Relaxed structures: Sc2Nb2BC

The amount of Hf in Sc2Nb2BC was varied, by putting it in place of one Sc atom (site 3 of 3) in cells of 24 and 12 atoms. In each cell the atoms and the lattice relaxed.

Hf substituting for Sc (site 3 of 3) in Sc2Nb2BC (Cm), 12.5% Hf, relaxed in PBE (VASP):
24
Lattice="0 -6.5023 0 1.8986 3.2512 5.3531 -9.2954 -3.2512 5.2818" pbc="T T T"
Nb -0.021 0 1.817
Nb -2.839 -4.987 1.99
Nb -2.839 -1.515 1.99
Sc -0.052 -3.251 2.085
C -3.702 -6.502 3.228
Sc -7.423 -3.251 4.524
Sc -4.611 -4.949 4.634
Sc -4.611 -1.553 4.634
Sc -1.848 0 4.57
Sc 0.994 -1.697 4.658
Sc 0.994 1.697 4.658
Nb -7.38 -6.502 4.79
Nb -1.796 -3.251 4.836
B -8.302 -8.127 5.987
C -5.598 -6.502 6.035
B -8.302 -4.878 5.987
B -2.722 -4.864 6.034
B -2.722 -1.638 6.034
C 0.006 -3.251 6.066
Nb -3.728 0 7.138
Nb -6.526 -4.989 7.305
Nb -6.526 -1.514 7.305
Hf -3.745 -3.251 7.405
C -7.362 -6.502 8.552

Hf substituting for Sc (site 3 of 3) in Sc2Nb2BC (Cm), 25% Hf, relaxed in PBE (VASP):
12
Lattice="5.5904 -3.247 0.0383 5.5904 3.247 0.0383 -3.6915 0 5.3101" pbc="T T T"
B 6.573 -1.613 0.75
B 6.573 1.613 0.75
C 9.284 0 0.792
Nb -0.026 0 1.82
Nb 2.766 -1.726 2.021
Nb 2.766 1.726 2.021
Hf 5.557 0 2.121
C 7.493 0 3.3
Sc -1.839 0 4.561
Sc 0.989 -1.696 4.664
Sc 0.989 1.696 4.664
Nb 3.81 0 4.855
